Crystal record: SbFeCTe (Pmn21)

SbFeCTe was built from RuFeCS (Pmn21; itself made from FeP by substitution) by replacing S by Te, then replacing Ru by Sb.

PBEsol: plane-wave DFT (our DFT code), gave the structure
r2SCAN: meta-GGA DFT (VASP), at the PBEsol geometry

Computing times, on virtual CPUs of a shared Intel Xeon (Granite Rapids) server
Method | k-points | One run
PBEsol (our DFT code) | 11×6×6 | 2.1 min on 8 CPUs
r2SCAN (VASP) | 11×6×6 | not given
HSE06 (our DFT code) | 6×3×4 | 8.8 min on 6 CPUs
One run is the wall time to compute the 8-atom cell from scratch, at fixed geometry with those k-points, plus any analysis of its bands, orbitals and charges, which differs between methods.

A machine-learned potential finds that this structure, once disturbed, distorts and gains at least 20 meV per atom. The density of states is a broadened average over interpolated bands, and can be 20% or more from the value at the Fermi level itself. The formation energy's elemental references include diamond-cubic C. Bulk SbFeCTe was computed with one antiparallel order, which can lower its symmetry. At its relaxed geometry under PBEsol, the parallel order ends about 55 meV per magnetic atom higher, and no other order was tried.

data_SbFeCTe
_symmetry_space_group_name_H-M 'Pmn21'
_symmetry_Int_Tables_number 31
_cell_length_a 3.504
_cell_length_b 7.522
_cell_length_c 5.69
_cell_angle_alpha 90
_cell_angle_beta 90
_cell_angle_gamma 90
loop_
_atom_site_label
_atom_site_fract_x
_atom_site_fract_y
_atom_site_fract_z
C1 0 0.5836 0.5726
Te1 0 0.9152 0.0021
Fe1 0 0.8414 0.5684
Sb1 0 0.3881 0.8569

Property | PBEsol | r2SCAN
Formation energy (eV/atom) | 0.713 | n/a
Volume per atom (Å³) | 18.75 | n/a
Density of states at E_F (states/eV per atom) | 0.66 | 0.56

It has no band gap in PBEsol, and the states at the Fermi level are mainly Fe d. The machine-learned potential MACE-MPA-0 has no result, as it relaxes the parent to another structure.

In PBEsol it is unstable against its elements.